Relaxed structures: BaLa4FeCu4O13

One point defect at a time was put into BaLa4FeCu4O13: O vacancy (next to 1 Cu and 1 Fe); Cu-on-La antisite. The perfect cell has 46 atoms. Its lattice was held, and the atoms relaxed.

A neutral O vacancy (next to 1 Cu and 1 Fe) in BaLa4FeCu4O13 (P4/m), 46-atom cell, spin-polarized, relaxed in r2SCAN:
45
Lattice="0 0 7.8286 8.5897 0 0 0 8.5897 0" pbc="T T T"
O 2.946 0.769 0.003
La 6.853 5.381 0.004
Ba 8.567 8.589 0.014
O 4.192 4.34 0.059
O 0.909 5.547 0.075
Cu 2.799 0.775 1.957
O 6.524 0.959 1.957
O 0.924 1.991 1.957
O 3.647 2.55 1.957
Cu 7.835 2.845 1.957
O 6.21 3.832 1.957
Fe 4.4 4.293 1.957
Cu 0.849 5.772 1.957
O 4.624 6.188 1.957
O 7.555 6.591 1.957
O 1.987 7.596 1.957
Cu 5.726 7.815 1.957
O 0.909 5.547 3.84
O 2.946 0.769 3.911
La 5.361 1.792 3.932
O 7.814 2.948 3.921
O 4.192 4.34 3.856
La 6.853 5.381 3.91
La 3.253 6.843 3.94
O 5.658 7.834 3.921
Ba 8.567 8.589 3.901
La 1.807 3.165 3.958
Cu 2.841 0.756 5.871
O 6.584 0.945 5.871
O 0.919 2.009 5.871
O 3.816 2.394 5.871
Cu 7.799 2.847 5.871
O 6.136 3.821 5.871
Fe 4.291 4.32 5.871
O 2.44 4.729 5.871
Cu 0.852 5.731 5.871
O 4.788 6.188 5.871
O 7.74 6.536 5.871
O 1.968 7.669 5.871
Cu 5.75 7.829 5.871
La 5.361 1.792 7.811
O 7.814 2.948 7.822
La 1.807 3.165 7.785
La 3.253 6.843 7.803
O 5.658 7.834 7.822

A neutral O vacancy (next to 1 Cu and 1 Fe) in BaLa4FeCu4O13 (P4/m), 46-atom cell, spin-polarized, relaxed in PBEsol (doubtful):
45
Lattice="0 0 7.7819 8.4866 0 0 0 8.4866 0" pbc="T T T"
O 2.93 0.77 0.005
La 5.301 1.794 0
La 6.756 5.303 0.006
Ba 8.458 8.483 0.013
O 4.172 4.286 0.062
O 0.909 5.471 0.082
Cu 2.779 0.77 1.945
O 6.45 0.952 1.945
O 0.923 1.951 1.945
O 3.617 2.553 1.945
Cu 7.751 2.823 1.945
O 6.133 3.78 1.945
Fe 4.273 4.275 1.945
Cu 0.844 5.668 1.945
O 4.559 6.083 1.945
O 7.47 6.521 1.945
O 1.959 7.515 1.945
Cu 5.659 7.703 1.945
O 4.172 4.286 3.829
O 0.909 5.471 3.809
O 2.93 0.77 3.886
La 5.301 1.794 3.891
O 7.726 2.891 3.895
La 1.789 3.142 3.931
La 6.756 5.303 3.885
La 3.191 6.752 3.926
O 5.594 7.73 3.908
Ba 8.458 8.483 3.878
Cu 2.819 0.758 5.836
O 6.5 0.936 5.836
O 0.923 1.969 5.836
O 3.769 2.409 5.836
Cu 7.716 2.814 5.836
O 6.075 3.776 5.836
Fe 4.239 4.262 5.836
O 2.424 4.684 5.836
Cu 0.815 5.659 5.836
O 4.723 6.097 5.836
O 7.599 6.475 5.836
O 1.931 7.567 5.836
Cu 5.671 7.732 5.836
La 1.789 3.142 7.742
La 3.191 6.752 7.746
O 7.726 2.891 7.778
O 5.594 7.73 7.765

A neutral Cu-on-La antisite in BaLa4FeCu4O13 (P4/m), 46-atom cell, spin-polarized, relaxed in r2SCAN (doubtful):
46
Lattice="0 0 7.8286 8.5897 0 0 0 8.5897 0" pbc="T T T"
Ba 0.093 0.187 0
O 3.073 0.599 0
La 5.31 1.772 0
O 7.504 3.05 0
Cu 1.622 3.409 0
O 4.595 4.23 0
La 6.773 5.428 0
O 0.621 5.963 0
La 3.172 6.689 0
O 5.714 7.768 0
O 2.354 4.665 1.546
O 0.983 2.291 1.593
Cu 2.818 0.796 1.928
O 6.64 0.855 1.945
Cu 7.843 2.898 1.905
Fe 4.231 4.23 1.908
Cu 0.789 5.695 1.905
Cu 5.765 7.8 1.944
O 3.878 2.336 2.044
O 4.779 6.172 1.967
O 1.994 7.709 1.965
O 7.711 6.519 2.071
O 6.167 3.731 2.201
O 2.758 0.797 3.914
La 5.474 1.843 3.914
O 8.02 2.734 3.914
La 1.839 3.188 3.914
O 4.022 4.411 3.914
La 6.662 5.387 3.914
O 0.98 5.541 3.914
La 3.227 6.85 3.914
O 5.628 7.845 3.914
Ba 8.571 8.478 3.914
O 6.167 3.731 5.627
O 3.878 2.336 5.785
O 7.711 6.519 5.758
Cu 2.818 0.796 5.901
O 6.64 0.855 5.884
Cu 7.843 2.898 5.923
Fe 4.231 4.23 5.921
Cu 0.789 5.695 5.923
O 4.779 6.172 5.862
O 1.994 7.709 5.864
Cu 5.765 7.8 5.884
O 0.983 2.291 6.235
O 2.354 4.665 6.283

A neutral Cu-on-La antisite in BaLa4FeCu4O13 (P4/m), 46-atom cell, spin-polarized, relaxed in PBEsol:
46
Lattice="0 0 7.7819 8.4866 0 0 0 8.4866 0" pbc="T T T"
Ba 0.097 0.194 0
O 3.02 0.593 0
La 5.249 1.718 0
O 7.391 2.998 0
Cu 1.634 3.361 0
O 4.521 4.158 0
La 6.735 5.356 0
O 0.646 5.905 0
La 3.131 6.623 0
O 5.642 7.662 0
O 2.379 4.565 1.526
O 1 2.264 1.586
Cu 2.759 0.822 1.911
O 6.554 0.866 1.941
Cu 7.734 2.849 1.893
Fe 4.196 4.185 1.884
Cu 0.809 5.638 1.903
O 4.674 6.041 1.942
Cu 5.701 7.677 1.933
O 3.847 2.366 2.023
O 1.96 7.605 1.965
O 7.595 6.45 2.052
O 6.05 3.721 2.174
O 2.743 0.818 3.891
La 5.396 1.817 3.891
O 7.886 2.716 3.891
La 1.803 3.163 3.891
O 3.988 4.342 3.891
La 6.601 5.312 3.891
O 0.991 5.476 3.891
La 3.19 6.785 3.891
O 5.557 7.724 3.891
Ba 8.457 8.37 3.891
O 6.05 3.721 5.608
O 7.595 6.45 5.73
O 6.554 0.866 5.841
O 3.847 2.366 5.759
O 4.674 6.041 5.84
O 1.96 7.605 5.817
Cu 5.701 7.677 5.849
Cu 2.759 0.822 5.87
Cu 7.734 2.849 5.889
Fe 4.196 4.185 5.898
Cu 0.809 5.638 5.879
O 1 2.264 6.196
O 2.379 4.565 6.256
